Relaxed structures: Si3Ge2Sn

One point defect at a time was put into Si3Ge2Sn: Sn-on-Si antisite (site 3 of 6); Ge vacancy (next to 1 Si and 3 Sn); Sn vacancy (next to 1 Ge and 3 Si). The perfect cell has 24 atoms. Its lattice was held, and the atoms relaxed.

Si3Ge2Sn (Pm), relaxed in r2SCAN:
{"group": "Pm", "cell": {"a": 6.977, "b": 4.031, "c": 9.913, "beta": 90.02}, "sites": [["Ge", "1a", 0.3371, 0, 0.9269], ["Ge", "1a", 0.9978, 0, 0.4784], ["Ge", "1b", 0.1624, 0.5, 0.847], ["Ge", "1b", 0.501, 0.5, 0.2451], ["Si", "1a", 0.3306, 0, 0.1692], ["Si", "1a", 0.6708, 0, 0.8502], ["Si", "1a", 0.999, 0, 0.2377], ["Si", "1b", 0.5022, 0.5, 0.4873], ["Si", "1b", 0.8298, 0.5, 0.9255], ["Si", "1b", 0.8362, 0.5, 0.1638], ["Sn", "1a", 0.6653, 0, 0.5877], ["Sn", "1b", 0.1679, 0.5, 0.581]]}

Si3Ge2Sn (Pm), relaxed in PBEsol:
{"group": "Pm", "cell": {"a": 6.964, "b": 4.025, "c": 9.889, "beta": 90.03}, "sites": [["Ge", "1a", 0.3375, 0, 0.9269], ["Ge", "1a", 0.9977, 0, 0.4773], ["Ge", "1b", 0.1624, 0.5, 0.8477], ["Ge", "1b", 0.5007, 0.5, 0.2449], ["Si", "1a", 0.3301, 0, 0.1696], ["Si", "1a", 0.6714, 0, 0.8509], ["Si", "1a", 0.9985, 0, 0.2361], ["Si", "1b", 0.5026, 0.5, 0.4874], ["Si", "1b", 0.8297, 0.5, 0.9253], ["Si", "1b", 0.8359, 0.5, 0.1636], ["Sn", "1a", 0.6657, 0, 0.5887], ["Sn", "1b", 0.1679, 0.5, 0.5816]]}

A neutral Sn-on-Si antisite (site 3 of 6) in Si3Ge2Sn (Pm), 24-atom cell, relaxed in r2SCAN:
24
Lattice="-6.9772 4.031 -0.0014 6.9772 4.031 0.0014 -0.0021 4.031 -9.9132" pbc="T T T"
Ge -4.627 8.05 -9.194
Ge 2.35 8.074 -9.192
Si -1.186 10.077 -9.164
Si -1.201 6.046 -9.019
Ge 1.15 6.046 -8.423
Si 4.667 8.046 -8.383
Si -2.311 8.078 -8.384
Ge 1.129 10.077 -8.383
Sn -2.342 4.02 -5.793
Sn 1.199 6.046 -5.835
Sn -2.342 8.073 -5.793
Sn -5.81 6.046 -5.747
Ge 0.005 4.067 -4.782
Si -3.477 6.046 -4.826
Si 3.479 6.046 -4.829
Ge 0.005 8.026 -4.782
Ge 3.368 6.046 -2.469
Si 0.053 4.143 -2.41
Ge -3.484 6.046 -2.431
Si 0.053 7.95 -2.41
Si -4.672 4.022 -1.681
Si 2.305 4.04 -1.679
Sn -1.151 2.015 -1.645
Si -1.139 6.046 -1.62

A neutral Sn-on-Si antisite (site 3 of 6) in Si3Ge2Sn (Pm), 24-atom cell, relaxed in PBEsol:
24
Lattice="-6.9637 4.025 -0.0017 6.9637 4.025 0.0017 -0.0024 4.025 -9.8892" pbc="T T T"
Ge -4.618 8.034 -9.174
Ge 2.345 8.066 -9.172
Si -1.187 10.063 -9.135
Si -1.205 6.038 -8.998
Ge 1.147 6.038 -8.421
Si 4.656 8.033 -8.367
Si -2.307 8.067 -8.369
Ge 1.124 10.063 -8.367
Sn -2.336 4.021 -5.788
Sn 1.204 6.038 -5.839
Sn -2.336 8.054 -5.788
Sn -5.799 6.038 -5.736
Ge 0.008 4.068 -4.762
Si -3.472 6.038 -4.801
Si 3.48 6.038 -4.819
Ge 0.008 8.008 -4.762
Ge 3.355 6.038 -2.464
Si 0.054 4.144 -2.392
Ge -3.477 6.038 -2.407
Si 0.054 7.931 -2.392
Si -4.665 4.016 -1.681
Si 2.299 4.034 -1.679
Sn -1.15 2.013 -1.644
Si -1.138 6.038 -1.608

A neutral Ge vacancy (next to 1 Si and 3 Sn) in Si3Ge2Sn (Pm), 24-atom cell, relaxed in r2SCAN:
23
Lattice="-6.9772 4.031 -0.0014 6.9772 4.031 0.0014 -0.0021 4.031 -9.9132" pbc="T T T"
Si -1.196 6.058 -9.186
Ge -4.646 8.065 -9.182
Si -1.195 10.071 -9.186
Ge 2.291 8.064 -9.097
Si -2.314 8.065 -8.42
Si 4.657 8.064 -8.441
Ge 1.094 6.013 -8.326
Ge 1.095 10.115 -8.327
Sn -2.176 4.033 -5.794
Sn -2.324 8.065 -5.792
Sn 0.99 5.723 -5.625
Sn -5.986 6.371 -5.629
Si -3.52 6.04 -4.85
Si 3.455 6.059 -4.849
Ge 0.046 8.064 -4.781
Si 0.033 4.035 -2.365
Ge -3.479 6.045 -2.437
Ge 3.498 6.053 -2.435
Si -0.004 8.065 -2.382
Si -1.127 2.029 -1.667
Si -4.676 4.034 -1.675
Si 2.302 4.034 -1.67
Si -1.127 6.039 -1.667

A neutral Ge vacancy (next to 1 Si and 3 Sn) in Si3Ge2Sn (Pm), 24-atom cell, relaxed in PBEsol:
23
Lattice="-6.9637 4.025 -0.0017 6.9637 4.025 0.0017 -0.0024 4.025 -9.8892" pbc="T T T"
Si -1.191 6.053 -9.168
Ge -4.642 8.053 -9.155
Si -1.191 10.052 -9.168
Ge 2.289 8.052 -9.054
Si -2.31 8.053 -8.398
Si 4.659 8.053 -8.426
Ge 1.09 6.001 -8.283
Ge 1.09 10.104 -8.284
Sn -2.075 4.028 -5.763
Sn -2.347 8.053 -5.773
Sn 0.937 5.662 -5.573
Sn -6.026 6.417 -5.576
Si -3.536 6.002 -4.857
Si 3.428 6.078 -4.856
Ge 0.045 8.052 -4.774
Si 0.052 4.028 -2.435
Ge -3.465 6.037 -2.438
Ge 3.499 6.043 -2.436
Si -0.008 8.053 -2.373
Si -1.113 2.038 -1.678
Si -4.664 4.028 -1.674
Si 2.306 4.028 -1.662
Si -1.113 6.017 -1.678

A neutral Sn vacancy (next to 1 Ge and 3 Si) in Si3Ge2Sn (Pm), 24-atom cell, relaxed in r2SCAN:
23
Lattice="-6.9772 4.031 -0.0014 6.9772 4.031 0.0014 -0.0021 4.031 -9.9132" pbc="T T T"
Si -1.097 6.056 -9.114
Ge -4.587 8.062 -9.092
Ge 2.446 8.062 -9.146
Si -1.097 10.068 -9.114
Si 4.78 8.062 -8.388
Ge 1.206 6.082 -8.289
Si -2.254 8.062 -8.303
Ge 1.206 10.042 -8.289
Sn -2.154 4.031 -5.774
Ge -2.383 8.062 -5.847
Sn -5.819 5.697 -5.591
Sn 1.158 6.396 -5.589
Si 3.637 5.989 -4.863
Si -3.34 6.104 -4.864
Ge 0.218 4.031 -4.749
Ge 3.634 6.022 -2.432
Ge -3.343 6.071 -2.433
Si 0.121 4.031 -2.346
Si 0.15 8.062 -2.286
Si -4.536 4.031 -1.677
Si -1.009 2.016 -1.605
Si 2.426 4.031 -1.641
Si -1.009 6.046 -1.605

A neutral Sn vacancy (next to 1 Ge and 3 Si) in Si3Ge2Sn (Pm), 24-atom cell, relaxed in PBEsol:
23
Lattice="-6.9637 4.025 -0.0017 6.9637 4.025 0.0017 -0.0024 4.025 -9.8892" pbc="T T T"
Si -1.096 6.044 -9.099
Ge -4.585 8.05 -9.055
Ge 2.439 8.05 -9.118
Si -1.096 10.056 -9.099
Si 4.77 8.05 -8.366
Ge 1.196 6.078 -8.253
Si -2.244 8.05 -8.293
Ge 1.196 10.022 -8.253
Sn -2.157 4.025 -5.754
Ge -2.306 8.05 -5.824
Sn -5.845 5.648 -5.549
Sn 1.119 6.427 -5.547
Si 3.615 5.971 -4.864
Si -3.349 6.105 -4.865
Ge 0.226 4.025 -4.738
Ge 3.631 6.014 -2.431
Ge -3.333 6.061 -2.433
Si 0.121 4.025 -2.334
Si 0.162 8.05 -2.331
Si -4.52 4.025 -1.67
Si -0.999 2.005 -1.614
Si 2.423 4.025 -1.638
Si -0.999 6.045 -1.614
